Tm2Ru3Fe12Co2 (R-3m)

The starting structure is that of Ce2Fe12Co5 (R-3m), with Ce replaced by Tm, and the Co on one of its sites replaced by Ru.

Method
VASP relaxed the atoms and the lattice in PBE, with PBE PAW potentials (Fe_pv, Co, Ru_pv, Tm_3), a 520 eV cutoff, Gaussian smearing of 0.1 eV and 4×4×4 k-points along the computed cell's own vectors. The spins are collinear and spin–orbit coupling is left out, so no moment has an orbital part. An atom's moment is the part within a sphere round it, so the atoms' moments needn't add up to the cell's. In a test, such moments on V to Ni lay typically 0.2 to 0.4 μB from measured ordered moments. In a test, a search of spin orders like the one below ended with antiparallel spins for three in four known antiferromagnets, and with parallel ones for seven in eight ferromagnets.

Computing times, on virtual CPUs of a shared server
Method | k-points | Work | Runs | Total CPU time
PBE (VASP) | 4×4×4 | 1 cell of 19 atoms, relaxed | 5 | 5.1 h
A total includes any relaxation, mostly from another method's geometry, and further runs for band edges, spin states, other properties or references, whose cells and meshes can differ.

The 4f electrons of Tm are frozen in the core, as in Tm³⁺, so no computed moment includes theirs. By Hund's rules the free ion has 7 μB, from spin and orbit together, and a crystal's field can lower that. The PBE formation energy is against the pure elements, each relaxed by the same method, and has no fitted corrections. In a test on known compounds, such values lay typically 0.05 eV per atom from measured enthalpies, and over 0.18 in one case of ten.

Structure
The crystal is trigonal, R-3m (No. 166, hexagonal axes), with a = 8.445 Å, c = 12.513 Å. These and the sites are of the conventional cell, and the computed one has 19 atoms.

Element | Site | Position | Spin moment in PBE, without the 4f electrons of Tm (μB)
Fe | 18f | 0, 0.3070, 0 | 2.16
Fe | 18h | 0.0013, 0.5006, 0.1613 | 1.99
Co | 6c | 0, 0, 0.0913 | 1.42
Ru | 9d | 0, 1/2, 1/2 | 0.17
Tm | 6c | 0, 0, 0.3418 | −0.36

Results
Net spin moment of the 19-atom cell, without the 4f electrons of Tm: PBE gives 27.19 μB
Formation energy: PBE gives 0.035 eV/atom
Volume: PBE gives 13.56 Å³ per atom

In PBE the state given has antiparallel spins that don't cancel, and no gap or one of under 0.1 eV. Its spins started with sizes of 3 μB on Fe and 2.5 μB on Co. The crystal was first relaxed from a start with parallel spins, and two other patterns of signs were then tried at that geometry. The first state is the one given. The nearest other had antiparallel spins that don't cancel, with a net moment of 24.17 μB for this cell, and lay 15 meV per atom of Co or Fe above it. An order that wasn't tried may lie lower. The relaxation kept the symmetry of the atoms and their starting spins. Any distortions of under 0.02 Å were then averaged out.

As the formation energy is positive, the crystal is unstable against its elements in this method.